Relaxed structures: MgHN

In MgHN, one N atom in 16 was replaced by C, O or P. All runs used one cell of 48 atoms, in which the atoms and the lattice relaxed.

MgHN (Ama2), relaxed in r2SCAN (our DFT code):
{"group": "Ama2", "cell": {"a": 5.532, "b": 4.571, "c": 4.532}, "sites": [["H", "4b", 0.25, 0.4327, 0.0635], ["Mg", "4a", 0, 0, 0.9991], ["N", "4b", 0.25, 0.2722, 0.2239]]}

MgHN (Ama2), relaxed in PBEsol (our DFT code):
{"group": "Ama2", "cell": {"a": 5.554, "b": 4.555, "c": 4.511}, "sites": [["H", "4b", 0.25, 0.4376, 0.061], ["Mg", "4a", 0, 0, 0.0015], ["N", "4b", 0.25, 0.274, 0.2241]]}

MgHN (Ama2), relaxed in r2SCAN+D3(BJ) (our DFT code):
{"group": "Ama2", "cell": {"a": 5.51, "b": 4.548, "c": 4.5}, "sites": [["H", "4b", 0.25, 0.4339, 0.0626], ["Mg", "4a", 0, 0, 0.9999], ["N", "4b", 0.25, 0.2726, 0.2241]]}

C substituting for N in MgHN (Ama2), 1 in 16, spin-polarized, relaxed in r2SCAN (our DFT code):
48
Lattice="5.5237 -4.6312 -4.5952 -5.5237 4.5752 -4.5383 5.5237 4.6312 4.5952" pbc="T T T"
C 1.381 0.975 -7.85
H 1.381 0.186 -7.069
Mg 2.753 -2.337 -6.845
N 4.151 -3.39 -5.621
N -1.376 1.227 -5.58
N 4.138 1.227 -5.58
N 1.381 3.38 -5.509
H 4.195 -2.67 -4.882
H -1.392 1.946 -4.838
H 4.153 1.946 -4.838
H 1.381 2.632 -4.796
Mg 0.008 -0.031 -4.57
Mg 2.754 -0.031 -4.57
Mg 5.526 -0.022 -4.563
N 4.141 -1.051 -3.305
N 1.381 1.046 -3.311
N 6.905 1.041 -3.302
N -1.398 3.539 -3.292
N 4.16 3.539 -3.292
N 1.381 5.619 -3.257
H 4.117 -0.302 -2.594
H 1.381 0.304 -2.592
H 6.905 0.315 -2.567
H -1.426 4.283 -2.576
H 4.188 4.283 -2.576
H 1.381 4.888 -2.528
Mg 0.002 2.302 -2.27
Mg 2.76 2.302 -2.27
Mg 5.532 2.295 -2.25
Mg 5.527 -2.219 -2.214
Mg 8.282 -2.219 -2.214
N 4.135 1.241 -1.026
N 1.381 3.371 -1.022
N 1.381 7.888 -1.039
N 6.905 3.289 -0.939
H 4.09 1.961 -0.287
H 1.381 2.632 -0.296
H 1.381 7.168 -0.298
H 6.905 2.558 -0.212
Mg 2.762 -0.082 -0.095
Mg 5.522 0.034 0.035
Mg 8.287 0.034 0.035
Mg 2.759 4.609 0.032
N 4.144 3.58 1.29
H 4.169 4.329 2.001
Mg 5.518 2.29 2.271
Mg 8.291 2.29 2.271
Mg 5.524 4.549 4.5

C substituting for N in MgHN (Ama2), 1 in 16, spin-polarized, relaxed in PBEsol (our DFT code):
48
Lattice="5.5449 -4.6126 -4.5737 -5.5449 4.5576 -4.5178 5.5449 4.6126 4.5737" pbc="T T T"
C 1.386 0.958 -7.816
H 1.386 0.159 -7.023
Mg 2.762 -2.323 -6.823
N 4.166 -3.367 -5.596
N -1.382 1.231 -5.556
N 4.154 1.231 -5.556
N 1.386 3.356 -5.489
H 4.209 -2.636 -4.848
H -1.393 1.963 -4.807
H 4.165 1.963 -4.807
H 1.386 2.595 -4.769
Mg 0.009 -0.03 -4.561
Mg 2.764 -0.03 -4.561
N 4.156 -1.037 -3.291
N 1.386 1.036 -3.298
N 6.931 1.031 -3.287
N -1.404 3.536 -3.276
N 4.177 3.536 -3.276
N 1.386 5.586 -3.243
H 4.135 -0.278 -2.569
H 1.386 0.282 -2.571
H -1.427 4.292 -2.552
H 4.2 4.292 -2.552
H 6.931 0.294 -2.544
H 1.386 4.843 -2.504
Mg 0.003 2.293 -2.269
Mg 2.77 2.293 -2.269
Mg 5.55 -2.217 -2.222
Mg 8.313 -2.217 -2.222
Mg 5.555 2.289 -2.249
N 4.151 1.245 -1.022
N 1.386 3.35 -1.017
N 1.386 7.85 -1.037
N 6.931 3.262 -0.928
H 4.108 1.977 -0.274
H 1.386 2.598 -0.282
H 1.386 7.122 -0.284
H 6.931 2.519 -0.192
Mg 2.771 -0.078 -0.103
Mg 5.544 0.032 0.021
Mg 8.318 0.032 0.021
Mg 0.003 4.592 0.022
Mg 2.77 4.592 0.022
N 4.161 3.576 1.283
H 4.183 4.334 2.005
Mg 5.54 2.282 2.249
Mg 8.322 2.282 2.249
Mg 5.546 4.535 4.471

C substituting for N in MgHN (Ama2), 1 in 16, spin-polarized, relaxed in r2SCAN+D3(BJ) (our DFT code):
48
Lattice="5.5016 -4.6066 -4.562 -5.5016 4.5519 -4.5065 5.5016 4.6066 4.562" pbc="T T T"
C 1.375 0.969 -7.795
H 1.375 0.181 -7.014
Mg 2.742 -2.324 -6.799
N 4.135 -3.37 -5.581
N -1.37 1.223 -5.543
N 4.12 1.223 -5.543
N 1.375 3.361 -5.472
H 4.179 -2.649 -4.842
H -1.385 1.941 -4.8
H 4.136 1.941 -4.8
H 1.375 2.613 -4.759
Mg 0.008 -0.03 -4.541
Mg 2.743 -0.03 -4.541
N 4.125 -1.043 -3.283
N 1.375 1.039 -3.289
N 6.877 1.034 -3.28
N -1.393 3.523 -3.269
N 4.144 3.523 -3.269
N 1.375 5.587 -3.234
H 4.101 -0.295 -2.572
H 1.375 0.297 -2.571
H -1.42 4.267 -2.553
H 4.171 4.267 -2.553
H 6.877 0.309 -2.545
H 1.375 4.856 -2.505
Mg 0.002 2.29 -2.258
Mg 2.749 2.29 -2.258
Mg 5.506 -2.208 -2.202
Mg 8.248 -2.208 -2.202
Mg 5.51 2.283 -2.237
N 4.118 1.237 -1.019
N 1.375 3.352 -1.017
N 1.375 7.846 -1.034
N 6.877 3.267 -0.931
H 4.074 1.958 -0.28
H 1.375 2.614 -0.291
H 1.375 7.127 -0.293
H 6.877 2.537 -0.204
Mg 2.751 -0.081 -0.097
Mg 5.499 0.034 0.031
Mg 8.255 0.034 0.031
Mg 0.002 4.586 0.027
Mg 2.748 4.586 0.027
N 4.127 3.563 1.279
H 4.151 4.312 1.99
Mg 5.496 2.278 2.25
Mg 8.258 2.278 2.25
Mg 5.502 4.525 4.465

C substituting for N in MgHN (Ama2), 1 in 16, spin-polarized, relaxed in HSE06 (VASP):
48
Lattice="5.5159 -4.6246 -4.5896 -5.5159 4.5653 -4.5294 5.5159 4.6246 4.5896" pbc="T T T"
C 1.379 0.967 -7.834
H 1.379 0.177 -7.052
Mg 2.75 -2.336 -6.839
N 4.145 -3.384 -5.612
N -1.373 1.227 -5.57
N 4.131 1.227 -5.57
N 1.379 3.369 -5.496
H 4.191 -2.663 -4.874
H -1.391 1.945 -4.827
H 4.149 1.945 -4.827
H 1.379 2.621 -4.784
Mg 0.008 -0.032 -4.567
Mg 2.75 -0.032 -4.567
N 4.135 -1.046 -3.298
N 1.379 1.04 -3.304
N 6.895 1.034 -3.295
N -1.397 3.534 -3.285
N 4.155 3.534 -3.285
N 1.379 5.605 -3.249
H 4.109 -0.296 -2.589
H 1.379 0.298 -2.586
H 6.895 0.308 -2.561
H -1.426 4.278 -2.569
H 4.184 4.278 -2.569
H 1.379 4.874 -2.52
Mg 0.002 2.297 -2.27
Mg 2.756 2.297 -2.27
Mg 5.519 -2.212 -2.211
Mg 8.271 -2.212 -2.211
Mg 5.524 2.289 -2.249
N 4.129 1.241 -1.023
N 1.379 3.36 -1.017
N 1.379 7.87 -1.033
N 6.895 3.28 -0.936
H 4.083 1.961 -0.285
H 1.379 2.621 -0.292
H 1.379 7.15 -0.292
H 6.895 2.55 -0.21
Mg 2.759 -0.084 -0.101
Mg 5.514 0.035 0.032
Mg 8.276 0.035 0.032
Mg 0.002 4.601 0.03
Mg 2.756 4.601 0.03
N 4.138 3.578 1.291
H 4.165 4.329 2.001
Mg 5.51 2.287 2.265
Mg 8.279 2.287 2.265
Mg 5.515 4.54 4.489

O substituting for N in MgHN (Ama2), 1 in 16, relaxed in r2SCAN (our DFT code):
48
Lattice="5.571 -4.5948 -4.5612 -5.571 4.5804 -4.5467 5.571 4.5948 4.5612" pbc="T T T"
O 1.393 0.936 -7.74
H 1.393 0.223 -7.048
Mg -0.038 2.325 -6.771
Mg 2.823 2.325 -6.771
N 4.182 -3.345 -5.574
N -1.398 1.245 -5.571
N 4.183 1.245 -5.571
N 1.393 3.308 -5.574
H 4.181 -2.612 -4.844
H -1.4 1.969 -4.831
H 4.186 1.969 -4.831
H 1.393 2.586 -4.831
Mg -2.738 4.521 -4.599
Mg -0.003 0.007 -4.543
Mg 2.789 0.007 -4.543
Mg 5.574 -0.009 -4.549
N 4.174 -1.049 -3.294
N 1.393 1.042 -3.296
N 6.964 1.04 -3.295
N -1.394 3.544 -3.3
N 4.179 3.544 -3.3
N 1.393 5.636 -3.298
H 4.179 -0.301 -2.577
H 1.393 0.313 -2.562
H 6.964 0.302 -2.571
H -1.39 4.275 -2.568
H 4.175 4.275 -2.568
H 1.393 4.901 -2.567
Mg -2.781 2.286 -2.284
Mg 0.003 2.293 -2.272
Mg 2.782 2.293 -2.272
Mg 5.566 2.286 -2.284
Mg 0.008 6.869 -2.273
Mg 2.778 6.869 -2.273
N 6.964 3.413 -1.09
N 4.174 1.25 -1.013
N 1.393 3.338 -1.016
N 1.393 7.926 -0.985
H 6.964 2.676 -0.359
H 4.176 1.983 -0.283
H 1.393 2.601 -0.288
H 1.393 7.181 -0.266
Mg 5.582 0.015 0.01
Mg 8.345 0.015 0.01
Mg 2.782 4.586 0.012
Mg -0.047 9.115 -0.038
N 4.182 3.546 1.268
H 4.178 4.293 1.984

O substituting for N in MgHN (Ama2), 1 in 16, relaxed in PBEsol (our DFT code):
48
Lattice="5.592 -4.5724 -4.5405 -5.592 4.5603 -4.5283 5.592 4.5724 4.5405" pbc="T T T"
O 1.398 0.909 -7.694
H 1.398 0.181 -6.989
Mg -0.035 2.306 -6.757
Mg 2.831 2.306 -6.757
N 4.199 -3.317 -5.551
N 1.398 3.281 -5.553
N -1.404 1.25 -5.545
N 4.2 1.25 -5.545
H 4.195 -2.574 -4.811
H -1.406 1.989 -4.8
H 4.202 1.989 -4.8
H 1.398 2.55 -4.799
Mg -0.005 0.01 -4.531
Mg 2.801 0.01 -4.531
N 4.191 -1.037 -3.28
N 1.398 1.029 -3.279
N 6.99 1.026 -3.278
N -1.399 3.539 -3.287
N 4.195 3.539 -3.287
N 1.398 5.604 -3.291
H 4.198 -0.28 -2.552
H 1.398 4.857 -2.552
H 1.398 0.29 -2.535
H 6.99 0.275 -2.546
H -1.394 4.283 -2.547
H 4.19 4.283 -2.547
Mg -2.789 2.276 -2.288
Mg 0.003 2.286 -2.274
Mg 2.793 2.286 -2.274
Mg 5.585 2.276 -2.288
N 6.99 3.405 -1.1
N 4.189 1.256 -1.011
N 1.398 3.321 -1.017
N 1.398 7.878 -0.981
H 6.99 2.653 -0.363
H 4.193 1.999 -0.27
H 1.398 2.569 -0.285
H 1.398 7.122 -0.253
Mg 2.841 -0.058 -0.059
Mg 5.603 0.014 -0.005
Mg 8.377 0.014 -0.005
Mg 0.004 4.565 0.002
Mg 2.792 4.565 0.002
N 4.197 3.535 1.26
H 4.19 4.292 1.988
Mg 5.6 2.277 2.253
Mg 8.381 2.277 2.253
Mg 5.547 4.515 4.481

O substituting for N in MgHN (Ama2), 1 in 16, relaxed in r2SCAN+D3(BJ) (our DFT code):
48
Lattice="5.5484 -4.5676 -4.5278 -5.5484 4.5556 -4.5157 5.5484 4.5676 4.5278" pbc="T T T"
O 1.387 0.925 -7.685
H 1.387 0.212 -6.991
Mg -0.036 2.309 -6.732
Mg 2.81 2.309 -6.732
N 4.165 -3.32 -5.534
N -1.392 1.241 -5.532
N 4.166 1.241 -5.532
N 1.387 3.286 -5.538
H 4.163 -2.588 -4.803
H -1.393 1.966 -4.794
H 4.168 1.966 -4.794
H 1.387 2.565 -4.795
Mg -2.73 4.5 -4.568
Mg -0.003 0.008 -4.513
Mg 2.777 0.008 -4.513
N 4.157 -1.04 -3.27
N 1.387 1.034 -3.273
N 6.935 1.032 -3.272
N -1.388 3.527 -3.277
N 4.162 3.527 -3.277
N 1.387 5.604 -3.279
H 4.162 -0.293 -2.553
H 1.387 0.307 -2.539
H 6.935 0.293 -2.549
H -1.383 4.259 -2.546
H 4.157 4.259 -2.546
H 1.387 4.869 -2.549
Mg -2.769 2.273 -2.271
Mg 0.003 2.282 -2.26
Mg 2.771 2.281 -2.26
Mg 5.543 2.273 -2.271
N 6.935 3.394 -1.086
N 4.157 1.247 -1.006
N 1.387 3.319 -1.012
N 1.387 7.879 -0.98
H 6.935 2.658 -0.354
H 4.16 1.979 -0.276
H 1.387 2.581 -0.285
H 1.387 7.134 -0.261
Mg 5.559 0.014 0.005
Mg 8.312 0.014 0.005
Mg 0.003 4.56 0.008
Mg 2.771 4.56 0.008
Mg -0.044 9.067 -0.04
N 4.166 3.528 1.257
H 4.16 4.275 1.974
Mg 5.556 2.276 2.254
Mg 8.315 2.276 2.254

O substituting for N in MgHN (Ama2), 1 in 16, relaxed in HSE06 (VASP):
48
Lattice="5.5638 -4.5909 -4.549 -5.5638 4.576 -4.534 5.5638 4.5909 4.549" pbc="T T T"
O 1.391 0.918 -7.701
H 1.391 0.204 -7.01
Mg -0.037 2.323 -6.759
Mg 2.819 2.323 -6.759
N 4.173 -3.34 -5.561
N -1.396 1.249 -5.553
N 4.178 1.249 -5.553
N 1.391 3.303 -5.555
H 4.177 -2.608 -4.832
H -1.399 1.973 -4.815
H 4.181 1.973 -4.814
H 1.391 2.579 -4.815
Mg -2.736 4.517 -4.591
Mg -0.003 0.008 -4.535
Mg 2.785 0.008 -4.535
N 4.165 -1.04 -3.281
N 1.391 1.039 -3.288
N 6.955 1.037 -3.284
N -1.392 3.541 -3.292
N 4.173 3.541 -3.292
N 1.391 5.628 -3.286
H 4.169 -0.293 -2.565
H 1.391 0.31 -2.555
H 6.955 0.298 -2.562
H -1.389 4.273 -2.562
H 4.171 4.273 -2.562
H 1.391 4.892 -2.558
Mg -2.778 2.284 -2.283
Mg 0.004 2.291 -2.27
Mg 2.778 2.291 -2.27
Mg 5.56 2.284 -2.283
N 6.955 3.403 -1.082
N 4.173 1.251 -1.012
N 1.391 3.342 -1.02
N 1.391 7.911 -0.981
H 6.955 2.665 -0.352
H 4.169 1.983 -0.283
H 1.391 2.606 -0.291
H 1.391 7.167 -0.261
Mg 5.576 0.015 0.007
Mg 8.334 0.015 0.007
Mg 0.003 4.583 0.01
Mg 2.779 4.583 0.01
Mg -0.046 9.108 -0.042
N 4.181 3.551 1.268
H 4.177 4.298 1.984
Mg 5.571 2.286 2.263
Mg 8.338 2.286 2.263

P substituting for N in MgHN (Ama2), 1 in 16, relaxed in r2SCAN (our DFT code):
48
Lattice="5.5777 -4.7132 -4.6763 -5.5777 4.5867 -4.5485 5.5777 4.7132 4.6763" pbc="T T T"
P 1.394 1.014 -7.99
H 1.394 0.017 -6.979
N 4.16 -3.491 -5.738
N -1.425 1.226 -5.581
N 4.214 1.226 -5.581
N 1.394 3.412 -5.477
H 4.294 -2.812 -4.971
H -1.491 1.896 -4.798
H 4.28 1.896 -4.798
H 1.394 2.656 -4.773
Mg 0.009 -0.05 -4.629
Mg 2.779 -0.05 -4.629
Mg 5.581 -0.063 -4.592
Mg 0.019 4.655 -4.476
Mg 2.77 4.655 -4.476
N 4.14 -1.044 -3.318
N 1.394 1.039 -3.344
N 6.972 1.017 -3.321
N -1.385 3.513 -3.328
N 4.174 3.513 -3.328
N 1.394 5.659 -3.237
H 4.074 -0.252 -2.659
H -1.509 4.284 -2.651
H 4.298 4.284 -2.651
H 1.394 0.281 -2.643
H 6.972 0.308 -2.571
H 1.394 4.928 -2.507
Mg 0.002 2.304 -2.289
Mg 2.787 2.304 -2.289
Mg 5.588 2.294 -2.261
Mg 8.356 2.294 -2.261
Mg 0.007 6.897 -2.253
Mg 2.782 6.897 -2.253
Mg 5.485 -2.121 -2.115
Mg 8.459 -2.121 -2.115
N 4.207 1.222 -1.062
N 1.394 3.435 -1.047
N 1.394 7.914 -1.014
N 6.972 3.306 -0.915
H 4.073 1.902 -0.295
H 1.394 2.697 -0.326
H 1.394 7.199 -0.269
Mg 2.886 -0.21 -0.228
H 6.972 2.58 -0.184
Mg 2.786 4.65 0.084
N 4.226 3.669 1.358
H 4.292 4.461 2.017
Mg 5.48 4.503 4.448

P substituting for N in MgHN (Ama2), 1 in 16, relaxed in PBEsol (our DFT code):
48
Lattice="5.5967 -4.6963 -4.6555 -5.5967 4.5688 -4.5267 5.5967 4.6963 4.6555" pbc="T T T"
P 1.399 1 -7.956
H 1.399 -0.014 -6.932
N 4.175 -3.475 -5.718
N -1.431 1.232 -5.552
N 4.229 1.232 -5.552
N 1.399 3.389 -5.452
H 4.314 -2.788 -4.941
H -1.494 1.914 -4.76
H 4.293 1.914 -4.76
H 1.399 2.619 -4.741
Mg 5.6 -0.064 -4.578
Mg 0.009 -0.047 -4.618
Mg 2.789 -0.047 -4.618
N 4.153 -1.029 -3.301
N 1.399 1.03 -3.331
N 6.996 1.006 -3.305
N -1.391 3.502 -3.317
N 4.189 3.502 -3.317
N 1.399 5.63 -3.222
H 4.09 -0.225 -2.632
H 1.399 0.26 -2.622
H -1.52 4.285 -2.635
H 4.318 4.285 -2.635
H 6.996 0.286 -2.545
H 1.399 4.887 -2.482
Mg 0.003 2.296 -2.287
Mg 2.795 2.296 -2.287
Mg 5.607 2.286 -2.261
Mg 8.384 2.286 -2.261
Mg 5.504 -2.113 -2.113
Mg 8.488 -2.113 -2.113
N 4.22 1.221 -1.063
N 1.399 3.421 -1.047
N 1.399 7.876 -1.009
N 6.996 3.286 -0.909
H 4.081 1.909 -0.286
H 1.399 2.671 -0.316
H 1.399 7.151 -0.252
Mg 2.897 -0.214 -0.241
H 6.996 2.549 -0.168
Mg 5.615 0.068 0.063
Mg 8.376 0.068 0.063
Mg 2.795 4.632 0.077
N 4.242 3.667 1.355
H 4.305 4.471 2.023
Mg 5.603 2.302 2.276
Mg 8.389 2.302 2.276
Mg 5.498 4.483 4.415

P substituting for N in MgHN (Ama2), 1 in 16, relaxed in r2SCAN+D3(BJ) (our DFT code):
48
Lattice="5.5574 -4.6878 -4.641 -5.5574 4.5656 -4.5178 5.5574 4.6878 4.641" pbc="T T T"
P 1.389 1.014 -7.936
H 1.389 0.022 -6.925
N 4.145 -3.472 -5.699
N -1.42 1.224 -5.542
N 4.199 1.224 -5.542
N 1.389 3.397 -5.439
H 4.28 -2.794 -4.932
H -1.488 1.891 -4.757
H 4.266 1.891 -4.757
H 1.389 2.642 -4.734
Mg 5.561 -0.063 -4.562
Mg 0.01 -0.049 -4.601
Mg 2.769 -0.049 -4.601
Mg 0.018 4.635 -4.446
Mg 2.761 4.635 -4.446
N 4.125 -1.035 -3.295
N 1.389 1.033 -3.324
N 6.947 1.013 -3.299
N -1.38 3.495 -3.308
N 4.158 3.495 -3.308
N 1.389 5.63 -3.215
H 4.057 -0.242 -2.637
H 1.389 0.276 -2.622
H -1.502 4.266 -2.631
H 4.281 4.266 -2.631
H 6.947 0.305 -2.548
H 1.389 4.899 -2.485
Mg 0.002 2.292 -2.275
Mg 2.776 2.292 -2.275
Mg 5.568 2.285 -2.248
Mg 8.325 2.285 -2.248
Mg 5.465 -2.108 -2.1
Mg 8.428 -2.108 -2.1
N 4.191 1.216 -1.058
N 1.389 3.421 -1.048
N 1.389 7.874 -1.012
N 6.947 3.282 -0.906
H 4.056 1.894 -0.291
H 1.389 2.685 -0.326
H 1.389 7.159 -0.267
Mg 2.876 -0.209 -0.229
H 6.947 2.557 -0.174
Mg 2.776 4.625 0.079
N 4.211 3.653 1.346
H 4.279 4.446 2.004
Mg 5.563 2.298 2.274
Mg 8.33 2.298 2.274
Mg 5.46 4.478 4.412

P substituting for N in MgHN (Ama2), 1 in 16, relaxed in HSE06 (VASP):
48
Lattice="5.5666 -4.702 -4.667 -5.5666 4.5767 -4.5403 5.5666 4.702 4.667" pbc="T T T"
P 1.392 1.005 -7.971
H 1.392 0.011 -6.961
N 4.154 -3.481 -5.728
N -1.422 1.229 -5.569
N 4.205 1.229 -5.569
N 1.392 3.401 -5.467
H 4.289 -2.802 -4.961
H -1.488 1.899 -4.786
H 4.271 1.899 -4.786
H 1.392 2.645 -4.763
Mg 5.569 -0.063 -4.585
Mg 0.009 -0.048 -4.624
Mg 2.774 -0.048 -4.624
Mg 0.018 4.645 -4.472
Mg 2.765 4.645 -4.472
N 4.131 -1.036 -3.31
N 1.392 1.035 -3.337
N 6.958 1.013 -3.314
N -1.384 3.507 -3.323
N 4.167 3.507 -3.323
N 1.392 5.644 -3.231
H 4.065 -0.245 -2.651
H 1.392 0.278 -2.635
H 6.958 0.303 -2.564
H -1.507 4.277 -2.646
H 4.29 4.277 -2.646
H 1.392 4.912 -2.5
Mg 0.002 2.299 -2.289
Mg 2.781 2.299 -2.289
Mg 5.577 2.289 -2.26
Mg 8.339 2.289 -2.26
Mg 5.474 -2.115 -2.114
Mg 8.443 -2.115 -2.114
N 4.196 1.221 -1.061
N 1.392 3.422 -1.042
N 1.392 7.894 -1.011
N 6.958 3.296 -0.913
H 4.061 1.9 -0.294
H 1.392 2.685 -0.322
H 1.392 7.179 -0.265
Mg 2.881 -0.211 -0.232
H 6.958 2.571 -0.181
Mg 2.781 4.639 0.082
N 4.218 3.666 1.357
H 4.285 4.457 2.016
Mg 5.573 2.306 2.288
Mg 8.344 2.306 2.288
Mg 5.468 4.491 4.435
